Relaxed structures: OsAl

In OsAl, a fraction x of the Os atoms was replaced by Ni. Every composition used one cell of 8 atoms with 4 of these sites, and the atoms and the lattice relaxed.

OsAl (Pm-3m), relaxed in rSCAN (VASP):
{"group": "Pm-3m", "cell": {"a": 2.997}, "sites": [["Al", "1a", 0, 0, 0], ["Os", "1b", 0.5, 0.5, 0.5]]}

OsAl (Pm-3m), relaxed in vdW-DF-C09 (SIESTA):
{"group": "Pm-3m", "cell": {"a": 3.006}, "sites": [["Al", "1a", 0, 0, 0], ["Os", "1b", 0.5, 0.5, 0.5]]}

NiOs3Al4 (Im-3m), relaxed in rSCAN (VASP):
{"group": "Im-3m", "cell": {"a": 5.944}, "sites": [["Al", "8c", 0.25, 0.25, 0.25], ["Ni", "2a", 0, 0, 0], ["Os", "6b", 0, 0, 0.5]]}

NiOs3Al4 (Im-3m), relaxed in vdW-DF-C09 (SIESTA):
{"group": "Im-3m", "cell": {"a": 5.965}, "sites": [["Al", "8c", 0.25, 0.25, 0.25], ["Ni", "2a", 0, 0, 0], ["Os", "6b", 0, 0, 0.5]]}

NiOsAl2 (P4/mmm), relaxed in PBEsol (VASP):
{"group": "P4/mmm", "cell": {"a": 4.096, "c": 3.021}, "sites": [["Al", "2f", 0, 0.5, 0], ["Ni", "1b", 0, 0, 0.5], ["Os", "1d", 0.5, 0.5, 0.5]]}

NiOsAl2 (P4/mmm), relaxed in LDA (GPAW):
{"group": "P4/mmm", "cell": {"a": 4.061, "c": 2.997}, "sites": [["Al", "2f", 0, 0.5, 0], ["Ni", "1b", 0, 0, 0.5], ["Os", "1d", 0.5, 0.5, 0.5]]}

NiOsAl2 (P4/mmm), relaxed in rSCAN (VASP):
{"group": "P4/mmm", "cell": {"a": 4.09, "c": 3.028}, "sites": [["Al", "2f", 0, 0.5, 0], ["Ni", "1b", 0, 0, 0.5], ["Os", "1d", 0.5, 0.5, 0.5]]}

NiOsAl2 (P4/mmm), relaxed in vdW-DF-C09 (SIESTA):
{"group": "P4/mmm", "cell": {"a": 4.112, "c": 3.034}, "sites": [["Al", "2f", 0, 0.5, 0], ["Ni", "1b", 0, 0, 0.5], ["Os", "1d", 0.5, 0.5, 0.5]]}

Ni3OsAl4 (Im-3m), relaxed in rSCAN (VASP):
{"group": "Im-3m", "cell": {"a": 5.806}, "sites": [["Al", "8c", 0.25, 0.25, 0.25], ["Ni", "6b", 0, 0, 0.5], ["Os", "2a", 0, 0, 0]]}

Ni3OsAl4 (Im-3m), relaxed in vdW-DF-C09 (SIESTA):
{"group": "Im-3m", "cell": {"a": 5.838}, "sites": [["Al", "8c", 0.25, 0.25, 0.25], ["Ni", "6b", 0, 0, 0.5], ["Os", "2a", 0, 0, 0]]}

NiAl (Pm-3m), relaxed in rSCAN (VASP):
{"group": "Pm-3m", "cell": {"a": 2.859}, "sites": [["Al", "1a", 0, 0, 0], ["Ni", "1b", 0.5, 0.5, 0.5]]}

NiAl (Pm-3m), relaxed in vdW-DF-C09 (SIESTA):
{"group": "Pm-3m", "cell": {"a": 2.876}, "sites": [["Al", "1a", 0, 0, 0], ["Ni", "1b", 0.5, 0.5, 0.5]]}
